Relaxed structures: ZrTaCrC

In ZrTaCrC, every Ta atom was replaced by V, Nb or W. Each began in the structure of ZrTaCrC, and the atoms and the lattice relaxed within its symmetry.

ZrTaCrC (P-6m2), spin-polarized, unstable to distortion according to a learned potential, relaxed in PBEsol (VASP):
{"group": "P-6m2", "cell": {"a": 2.976, "c": 14.718}, "sites": [["C", "2g", 0, 0, 0.2795], ["Cr", "2i", "2/3", "1/3", 0.3442], ["Ta", "1d", "1/3", "2/3", 0.5], ["Ta", "1e", "2/3", "1/3", 0], ["Zr", "2h", "1/3", "2/3", 0.1797]]}

ZrTaCrC (P-6m2), spin-polarized, unstable to distortion according to a learned potential, relaxed in BEEF-vdW (VASP):
{"group": "P-6m2", "cell": {"a": 3.018, "c": 14.85}, "sites": [["C", "2g", 0, 0, 0.2786], ["Cr", "2i", "2/3", "1/3", 0.3434], ["Ta", "1d", "1/3", "2/3", 0.5], ["Ta", "1e", "2/3", "1/3", 0], ["Zr", "2h", "1/3", "2/3", 0.179]]}

ZrNbCrC (P-6m2), spin-polarized, unstable to distortion according to a learned potential, relaxed in PBEsol (VASP):
{"group": "P-6m2", "cell": {"a": 2.977, "c": 14.749}, "sites": [["C", "2g", 0, 0, 0.2798], ["Cr", "2i", "2/3", "1/3", 0.3439], ["Nb", "1d", "1/3", "2/3", 0.5], ["Nb", "1e", "2/3", "1/3", 0], ["Zr", "2h", "1/3", "2/3", 0.1801]]}

ZrNbCrC (P-6m2), spin-polarized, unstable to distortion according to a learned potential, relaxed in BEEF-vdW (VASP):
{"group": "P-6m2", "cell": {"a": 3.022, "c": 14.888}, "sites": [["C", "2g", 0, 0, 0.279], ["Cr", "2i", "2/3", "1/3", 0.343], ["Nb", "1d", "1/3", "2/3", 0.5], ["Nb", "1e", "2/3", "1/3", 0], ["Zr", "2h", "1/3", "2/3", 0.1795]]}

ZrWCrC (P-6m2), unstable to distortion according to a learned potential, relaxed in BEEF-vdW (VASP):
{"group": "P-6m2", "cell": {"a": 2.968, "c": 14.514}, "sites": [["C", "2g", 0, 0, 0.28], ["Cr", "2i", "2/3", "1/3", 0.3475], ["W", "1d", "1/3", "2/3", 0.5], ["W", "1e", "2/3", "1/3", 0], ["Zr", "2h", "1/3", "2/3", 0.1773]]}

ZrWCrC (P-6m2), held on the lattice of ZrTaCrC, relaxed in r2SCAN (VASP):
{"group": "P-6m2", "cell": {"a": 3.043, "c": 14.834}, "sites": [["C", "2g", 0, 0, 0.281], ["Cr", "2i", "2/3", "1/3", 0.3464], ["W", "1d", "1/3", "2/3", 0.5], ["W", "1e", "2/3", "1/3", 0], ["Zr", "2h", "1/3", "2/3", 0.1802]]}

ZrWCrC (P-6m2), held on the lattice of ZrTaCrC, relaxed in PBEsol (VASP):
{"group": "P-6m2", "cell": {"a": 2.976, "c": 14.717}, "sites": [["C", "2g", 0, 0, 0.2811], ["Cr", "2i", "2/3", "1/3", 0.347], ["W", "1d", "1/3", "2/3", 0.5], ["W", "1e", "2/3", "1/3", 0], ["Zr", "2h", "1/3", "2/3", 0.1795]]}

ZrWCrC (P-6m2), held on the lattice of ZrTaCrC, relaxed in BEEF-vdW (VASP):
{"group": "P-6m2", "cell": {"a": 3.018, "c": 14.849}, "sites": [["C", "2g", 0, 0, 0.2803], ["Cr", "2i", "2/3", "1/3", 0.3465], ["W", "1d", "1/3", "2/3", 0.5], ["W", "1e", "2/3", "1/3", 0], ["Zr", "2h", "1/3", "2/3", 0.1792]]}
